Relaxed structures: TaNb3AsP3

Biaxial strain was applied to TaNb3AsP3 in the (001) plane. Positive strain is tensile. Indices refer to the conventional cell of the ordered crystal (Cm). The atoms and the rest of the lattice relaxed, so that the only stress is the imposed one.

TaNb3AsP3 (Cm), relaxed in PBEsol (VASP):
{"group": "Cm", "cell": {"a": 11.837, "b": 3.336, "c": 6.721, "beta": 106.45}, "sites": [["As", "2a", 0.0808, 0, 0.0401], ["Nb", "2a", 0.2518, 0, 0.3793], ["Nb", "2a", 0.2528, 0, 0.8727], ["Nb", "2a", 0.4985, 0, 0.7403], ["P", "2a", 0.0843, 0, 0.5422], ["P", "2a", 0.3318, 0.5, 0.1667], ["P", "2a", 0.3328, 0.5, 0.6653], ["Ta", "2a", 0.4977, 0, 0.2587]]}

TaNb3AsP3 (Cm), -1.5% biaxial strain in the (001) plane, relaxed in r2SCAN (VASP):
{"group": "Cm", "cell": {"a": 11.811, "b": 3.304, "c": 6.83, "beta": 106.13}, "sites": [["As", "2a", 0.0811, 0, 0.0411], ["Nb", "2a", 0.2513, 0, 0.3786], ["Nb", "2a", 0.2522, 0, 0.8716], ["Nb", "2a", 0.499, 0, 0.7421], ["P", "2a", 0.0845, 0, 0.5423], ["P", "2a", 0.3318, 0.5, 0.1653], ["P", "2a", 0.3324, 0.5, 0.6637], ["Ta", "2a", 0.4983, 0, 0.2606]]}

TaNb3AsP3 (Cm), -1.5% biaxial strain in the (001) plane, relaxed in PBEsol (VASP):
{"group": "Cm", "cell": {"a": 11.66, "b": 3.286, "c": 6.806, "beta": 106.31}, "sites": [["As", "2a", 0.0807, 0, 0.0406], ["Nb", "2a", 0.2515, 0, 0.3786], ["Nb", "2a", 0.2528, 0, 0.872], ["Nb", "2a", 0.4995, 0, 0.742], ["P", "2a", 0.0847, 0, 0.543], ["P", "2a", 0.3308, 0.5, 0.1647], ["P", "2a", 0.332, 0.5, 0.6632], ["Ta", "2a", 0.4986, 0, 0.2611]]}

TaNb3AsP3 (Cm), -3% biaxial strain in the (001) plane, relaxed in r2SCAN (VASP):
{"group": "Cm", "cell": {"a": 11.631, "b": 3.253, "c": 6.913, "beta": 105.98}, "sites": [["As", "2a", 0.0811, 0, 0.0416], ["Nb", "2a", 0.2511, 0, 0.378], ["Nb", "2a", 0.2522, 0, 0.8709], ["Nb", "2a", 0.4999, 0, 0.7435], ["P", "2a", 0.0847, 0, 0.5431], ["P", "2a", 0.3308, 0.5, 0.1635], ["P", "2a", 0.3317, 0.5, 0.6618], ["Ta", "2a", 0.4991, 0, 0.2628]]}

TaNb3AsP3 (Cm), -3% biaxial strain in the (001) plane, relaxed in PBEsol (VASP):
{"group": "Cm", "cell": {"a": 11.482, "b": 3.236, "c": 6.893, "beta": 106.18}, "sites": [["As", "2a", 0.0806, 0, 0.0412], ["Nb", "2a", 0.0005, 0.5, 0.7435], ["Nb", "2a", 0.2514, 0, 0.378], ["Nb", "2a", 0.2529, 0, 0.8714], ["P", "2a", 0.085, 0, 0.5438], ["P", "2a", 0.3296, 0.5, 0.1628], ["P", "2a", 0.3311, 0.5, 0.6611], ["Ta", "2a", 0.4995, 0, 0.2634]]}

TaNb3AsP3 (Cm), -4.5% biaxial strain in the (001) plane, relaxed in r2SCAN (VASP):
{"group": "Cm", "cell": {"a": 11.451, "b": 3.203, "c": 7.001, "beta": 105.84}, "sites": [["As", "2a", 0.081, 0, 0.0422], ["Nb", "2a", 0.0008, 0.5, 0.745], ["Nb", "2a", 0.251, 0, 0.3773], ["Nb", "2a", 0.2524, 0, 0.8705], ["P", "2a", 0.085, 0, 0.5439], ["P", "2a", 0.3297, 0.5, 0.1616], ["P", "2a", 0.3308, 0.5, 0.6597], ["Ta", "2a", 0.4999, 0, 0.265]]}

TaNb3AsP3 (Cm), -4.5% biaxial strain in the (001) plane, relaxed in PBEsol (VASP):
{"group": "Cm", "cell": {"a": 11.305, "b": 3.186, "c": 6.988, "beta": 106.06}, "sites": [["As", "2a", 0.0804, 0, 0.0418], ["Nb", "2a", 0.0015, 0.5, 0.7451], ["Nb", "2a", 0.2514, 0, 0.3772], ["Nb", "2a", 0.2531, 0, 0.871], ["P", "2a", 0.0854, 0, 0.5448], ["P", "2a", 0.3284, 0.5, 0.1607], ["P", "2a", 0.33, 0.5, 0.6588], ["Ta", "2a", 0.0004, 0.5, 0.2658]]}

TaNb3AsP3 (Cm), -4.5% biaxial strain in the (001) plane, other dimensions held, relaxed in r2SCAN (VASP):
{"group": "Cm", "cell": {"a": 11.451, "b": 3.203, "c": 6.727, "beta": 105.6}, "sites": [["As", "2a", 0.081, 0, 0.0418], ["Nb", "2a", 0.2511, 0, 0.3773], ["Nb", "2a", 0.2525, 0, 0.8712], ["Nb", "2a", 0.4997, 0, 0.7445], ["P", "2a", 0.0851, 0, 0.544], ["P", "2a", 0.3305, 0.5, 0.1622], ["P", "2a", 0.3319, 0.5, 0.661], ["Ta", "2a", 0.4987, 0, 0.2633]]}

TaNb3AsP3 (Cm), -4.5% biaxial strain in the (001) plane, other dimensions held, relaxed in PBEsol (VASP):
{"group": "Cm", "cell": {"a": 11.305, "b": 3.186, "c": 6.697, "beta": 105.75}, "sites": [["As", "2a", 0.0805, 0, 0.0415], ["Nb", "2a", 0.0002, 0.5, 0.7445], ["Nb", "2a", 0.2515, 0, 0.3774], ["Nb", "2a", 0.2531, 0, 0.8716], ["P", "2a", 0.0853, 0, 0.5446], ["P", "2a", 0.3295, 0.5, 0.1615], ["P", "2a", 0.3314, 0.5, 0.6602], ["Ta", "2a", 0.4991, 0, 0.264]]}
